Relaxed structures: Cd4SSeTe2

One point defect at a time was put into Cd4SSeTe2: Te-on-S antisite; Te vacancy (site 1 of 2). The perfect cell has 32 atoms. Its lattice was held, and the atoms relaxed.

A neutral Te-on-S antisite in Cd4SSeTe2 (Pm), 32-atom cell, relaxed in PBEsol (VASP):
32
Lattice="-7.2066 0 -7.6186 7.2098 0 -7.6216 7.2082 -8.8012 -0.0015" pbc="T T T"
Cd 3.726 -4.378 -12.737
Se -0.865 -0.052 -12.662
Te 2.735 -6.601 -11.451
Cd 7.013 -6.601 -11.383
Te 2.682 -2.209 -11.396
Cd -0.116 -2.236 -11.334
Cd 3.769 -6.601 -8.891
S 6.306 -6.601 -8.904
Cd 10.802 -6.601 -8.885
Cd -3.37 -2.234 -8.89
S -0.857 -2.175 -8.882
Cd 3.839 -2.166 -8.892
S 6.351 -2.225 -8.883
Cd 7.013 -8.782 -7.722
Cd 7.013 -4.42 -7.722
Te 2.748 -4.367 -7.628
Te 9.815 -4.363 -7.635
Cd -0.045 -4.227 -7.577
Cd 7.164 -0.173 -7.578
Te -4.46 -0.033 -7.627
Te 2.607 -0.037 -7.634
Se 6.337 -4.378 -5.131
Se -0.872 -0.023 -5.129
Cd 3.725 -0.022 -5.117
Cd 3.717 -8.799 -5.049
Cd 3.717 -4.403 -5.049
Se -0.866 -4.349 -5.041
Cd 7.148 -6.601 -3.937
Te 2.598 -6.601 -3.827
Te 2.68 -2.192 -3.776
Cd -0.118 -2.164 -3.713
Te 6.353 -6.601 -1.246

A neutral Te vacancy (site 1 of 2) in Cd4SSeTe2 (Pm), 32-atom cell, relaxed in PBEsol (VASP):
31
Lattice="-7.2066 0 -7.6186 7.2098 0 -7.6216 7.2082 -8.8012 -0.0015" pbc="T T T"
Se -0.911 0 -12.676
Cd 3.646 -4.479 -12.629
Te 2.728 -2.021 -11.659
Cd 7.124 -6.585 -11.343
Cd -0.085 -2.216 -11.342
Te 2.725 -6.648 -11.106
Cd 10.953 -6.442 -9.067
Cd 3.745 -2.359 -9.066
S 6.389 -6.644 -8.85
S 6.305 -2.243 -8.902
S -0.819 -2.157 -8.849
Cd 3.835 -7.235 -8.474
Cd -3.373 -1.566 -8.472
Te 2.759 -4.597 -7.67
Te 9.967 -4.204 -7.671
Cd 0.063 0 -7.699
Te 2.896 0 -7.694
Cd 6.265 0 -7.699
Cd -0.083 -4.367 -7.644
Cd 7.125 -4.434 -7.645
Cd -3.468 0 -5.902
Se -0.843 0 -5.157
Se -0.888 -4.398 -5.06
Se 6.321 -4.404 -5.061
Cd 3.645 -4.322 -5.009
Cd 3.618 0 -4.992
Te 2.726 -6.78 -4.039
Cd 7.108 -6.63 -3.766
Cd -0.1 -2.171 -3.765
Te 2.723 -2.153 -3.486
S 6.304 -6.558 -1.282
